Relaxed structures: Hf2ZrS3Se3

In Hf2ZrS3Se3, one Zr atom in 4 was replaced by V, Mo or Bi. All runs used one cell of 36 atoms, in which the atoms and the lattice relaxed.

Hf2ZrS3Se3 (R3), relaxed in r2SCAN+rVV10:
{"group": "R3", "cell": {"a": 6.415, "c": 18.128}, "sites": [["Hf", "3a", 0, 0, 0.3295], ["Hf", "3a", 0, 0, 0.9962], ["S", "9b", 0, 0.6626, 0.586], ["Se", "9b", 0.0015, 0.3334, 0.0848], ["Zr", "3a", 0, 0, 0.6619]]}

Hf2ZrS3Se3 (R3), relaxed in rVV10:
{"group": "R3", "cell": {"a": 6.478, "c": 18.078}, "sites": [["Hf", "3a", 0, 0, 0.3291], ["Hf", "3a", 0, 0, 0.9958], ["S", "9b", 0, 0.6631, 0.5847], ["Se", "9b", 0.0011, 0.3334, 0.0865], ["Zr", "3a", 0, 0, 0.6615]]}

V substituting for Zr in Hf2ZrS3Se3 (R3), 1 in 4, spin-polarized, relaxed in r2SCAN+rVV10:
{"group": "R3", "cell": {"a": 12.735, "c": 18.117}, "sites": [["Hf", "3a", 0, 0, 0.3296], ["Hf", "3a", 0, 0, 0.9966], ["Hf", "9b", 0.0038, 0.5008, 0.3281], ["Hf", "9b", 0.1678, 0.337, 0.3279], ["S", "9b", 0.0004, 0.6692, 0.5848], ["S", "9b", 0.0026, 0.1677, 0.2521], ["S", "9b", 0.1575, 0.0001, 0.5889], ["S", "9b", 0.1675, 0.0025, 0.919], ["Se", "9b", 0, 0.8402, 0.7503], ["Se", "9b", 0.0021, 0.335, 0.4185], ["Se", "9b", 0.0024, 0.8339, 0.4182], ["Se", "9b", 0.1671, 0.6691, 0.7516], ["V", "3a", 0, 0, 0.6687], ["Zr", "9b", 0.1659, 0.8325, 0.9956]]}

V substituting for Zr in Hf2ZrS3Se3 (R3), 1 in 4, spin-polarized, relaxed in rVV10:
{"group": "R3", "cell": {"a": 12.857, "c": 18.076}, "sites": [["Hf", "3a", 0, 0, 0.3292], ["Hf", "3a", 0, 0, 0.9965], ["Hf", "9b", 0.0041, 0.5007, 0.3274], ["Hf", "9b", 0.1677, 0.3373, 0.3271], ["S", "9b", 0.0004, 0.6688, 0.5834], ["S", "9b", 0.0023, 0.1677, 0.2508], ["S", "9b", 0.1574, 0.0001, 0.5874], ["S", "9b", 0.1674, 0.0022, 0.9178], ["Se", "9b", 0.0023, 0.3351, 0.4202], ["Se", "9b", 0.0023, 0.8338, 0.4199], ["Se", "9b", 0.1599, 0.1598, 0.7522], ["Se", "9b", 0.1668, 0.669, 0.7534], ["V", "3a", 0, 0, 0.6695], ["Zr", "9b", 0.1656, 0.8321, 0.9954]]}

Mo substituting for Zr in Hf2ZrS3Se3 (R3), 1 in 4, spin-polarized, relaxed in r2SCAN+rVV10:
{"group": "R3", "cell": {"a": 12.741, "c": 18.137}, "sites": [["Hf", "3a", 0, 0, 0.3294], ["Hf", "3a", 0, 0, 0.9965], ["Hf", "9b", 0.0041, 0.5014, 0.3288], ["Hf", "9b", 0.1683, 0.3374, 0.3284], ["Mo", "3a", 0, 0, 0.6663], ["S", "9b", 0, 0.1612, 0.5867], ["S", "9b", 0.0003, 0.6694, 0.5851], ["S", "9b", 0.0029, 0.1678, 0.2523], ["S", "9b", 0.1677, 0.0028, 0.9192], ["Se", "9b", 0.0019, 0.8339, 0.4181], ["Se", "9b", 0.002, 0.335, 0.4185], ["Se", "9b", 0.163, 0.163, 0.7519], ["Se", "9b", 0.167, 0.6685, 0.7516], ["Zr", "9b", 0.1663, 0.8329, 0.9953]]}

Mo substituting for Zr in Hf2ZrS3Se3 (R3), 1 in 4, spin-polarized, relaxed in rVV10:
{"group": "R3", "cell": {"a": 12.862, "c": 18.082}, "sites": [["Hf", "3a", 0, 0, 0.329], ["Hf", "3a", 0, 0, 0.9961], ["Hf", "9b", 0.0044, 0.5014, 0.3283], ["Hf", "9b", 0.1683, 0.3376, 0.3279], ["Mo", "3a", 0, 0, 0.6663], ["S", "9b", 0, 0.1609, 0.5851], ["S", "9b", 0.0004, 0.6692, 0.5837], ["S", "9b", 0.0026, 0.1678, 0.251], ["S", "9b", 0.1677, 0.0026, 0.9179], ["Se", "9b", 0.0017, 0.8338, 0.4199], ["Se", "9b", 0.002, 0.335, 0.4202], ["Se", "9b", 0.163, 0.1629, 0.7539], ["Se", "9b", 0.1669, 0.6683, 0.7533], ["Zr", "9b", 0.1662, 0.8328, 0.995]]}

Bi substituting for Zr in Hf2ZrS3Se3 (R3), 1 in 4, relaxed in r2SCAN+rVV10:
{"group": "R3", "cell": {"a": 12.939, "c": 17.985}, "sites": [["Bi", "3a", 0, 0, 0.6656], ["Hf", "3a", 0, 0, 0.3307], ["Hf", "3a", 0, 0, 0.9968], ["Hf", "9b", 0.0014, 0.4992, 0.9952], ["Hf", "9b", 0.1662, 0.3347, 0.6614], ["S", "9b", 0.0008, 0.1643, 0.9195], ["S", "9b", 0.002, 0.6671, 0.2525], ["S", "9b", 0.1485, 0.4817, 0.2492], ["S", "9b", 0.1641, 0.0008, 0.2531], ["Se", "9b", 0, 0.8201, 0.7533], ["Se", "9b", 0.0002, 0.3342, 0.4185], ["Se", "9b", 0.0006, 0.8351, 0.0852], ["Se", "9b", 0.1656, 0.165, 0.4188], ["Zr", "9b", 0, 0.5008, 0.6623]]}

Bi substituting for Zr in Hf2ZrS3Se3 (R3), 1 in 4, relaxed in rVV10:
{"group": "R3", "cell": {"a": 13.08, "c": 17.948}, "sites": [["Bi", "3a", 0, 0, 0.6675], ["Hf", "3a", 0, 0, 0.3305], ["Hf", "3a", 0, 0, 0.9963], ["Hf", "9b", 0.0015, 0.499, 0.9946], ["Hf", "9b", 0.1661, 0.3348, 0.6606], ["S", "9b", 0.0012, 0.1645, 0.9182], ["S", "9b", 0.0019, 0.6672, 0.2513], ["S", "9b", 0.148, 0.4812, 0.2477], ["S", "9b", 0.1643, 0.0012, 0.2519], ["Se", "9b", 0, 0.8183, 0.7554], ["Se", "9b", 0.0001, 0.3343, 0.42], ["Se", "9b", 0.001, 0.8354, 0.0867], ["Se", "9b", 0.1658, 0.1648, 0.4204], ["Zr", "9b", 0.1657, 0.8324, 0.9953]]}
